Monoclinic V2In3O9 from first principles

The starting structure is that of Bi3TiNbO9 (P21), with Ti replaced by V, Bi replaced by In, and Nb replaced by V.

VASP relaxed the atoms and the lattice in PBE+U, with PBE PAW potentials (O, V_pv, In_d), a 520 eV cutoff, Gaussian smearing of 0.05 eV, U = 3.25 eV on V d and 5×4×2 k-points along the computed cell's own vectors. r2SCAN was run once at that geometry, with no U, from the same starting spins. The spins are collinear and spin–orbit coupling is left out, so no moment has an orbital part. An atom's moment is the part within a sphere round it, so the atoms' moments needn't add up to the cell's. In a test, such moments on V to Ni lay typically 0.2 to 0.4 μB from measured ordered moments. In a test, a search of spin orders like the one below ended with antiparallel spins for three in four known antiferromagnets, and with parallel ones for seven in eight ferromagnets.

Computing times, on virtual CPUs of a shared Intel Xeon server
Method | k-points | Work | Runs | Total CPU time
PBE+U (VASP) | 5×4×2 | 1 cell of 28 atoms, relaxed | 3 | 2.7 h
r2SCAN (VASP) | 5×4×2 | 1 cell of 28 atoms, fixed geometry | 1 | 2.1 h
A total includes any relaxation, mostly from another method's geometry, and further runs for band edges, spin states, other properties or references, whose cells and meshes can differ.

The atoms moved far, or the cell changed much in shape, as it relaxed. So its bonds may not be those of the starting structure. The PBE+U formation energy is against the pure elements, each relaxed by the same method but with no U on V. It includes the fitted corrections of Wang et al. (2021) that the Materials Project uses: −0.687 eV for each O and −1.700 eV for each V. In a test on known compounds, such values lay typically 0.05 eV per atom from measured enthalpies, and over 0.18 in one case of ten. It doesn't show whether the crystal is stable against other compounds.

The crystal is monoclinic, P21 (No. 4), with a = 5.238 Å, b = 5.371 Å, c = 12.717 Å, β = 95.8°. These and the sites are of the conventional cell, and the computed one has 28 atoms.

Element | Site | Position | Spin moment in PBE+U (μB) | Spin moment in r2SCAN (μB)
O | 2a | 0.0552, 0.8972, 0.3056 | 0.00 | 0.00
O | 2a | 0.2382, 0.4154, 0.3041 | −0.05 | −0.06
O | 2a | 0.4330, 0.2730, 0.0522 | −0.03 | −0.03
O | 2a | 0.1002, 0.6666, 0.0987 | −0.01 | 0.00
O | 2a | 0.9825, 0.1580, 0.1197 | −0.01 | −0.01
O | 2a | 0.3684, 0.1624, 0.8262 | −0.01 | −0.01
O | 2a | 0.5978, 0.1324, 0.2543 | 0.00 | 0.00
O | 2a | 0.2675, 0.3546, 0.5262 | 0.00 | 0.00
O | 2a | 0.7468, 0.3614, 0.4814 | 0.00 | 0.00
V | 2a | 0.1744, 0.4438, 0.7979 | 0.03 | 0.05
V | 2a | 0.3343, 0.4347, 0.1723 | 1.03 | 0.99
In | 2a | 0.7850, 0.4528, 0.0114 | 0.01 | 0.02
In | 2a | 0.4431, 0.1205, 0.4117 | 0.00 | 0.00
In | 2a | 0.0192, 0.6006, 0.4219 | 0.00 | 0.00

Net spin moment of the 28-atom cell: PBE+U gives 2.00 μB, r2SCAN gives 2.01 μB
Formation energy: PBE+U gives −2.100 eV/atom
Volume: PBE+U gives 12.71 Å³ per atom

In PBE+U the state given has parallel spins, and a gap at the computed k-points. Its spins started with sizes of 3 μB on V. The crystal was first relaxed from a start with parallel spins, and one other pattern of signs was then tried at that geometry. The first state is the one given. The other had antiparallel spins that cancel, and lay within 1 meV per atom of V of it, above or below. So small a difference leaves the true order open. The relaxation kept the symmetry of the atoms and their starting spins. Any distortions of under 0.02 Å were then averaged out.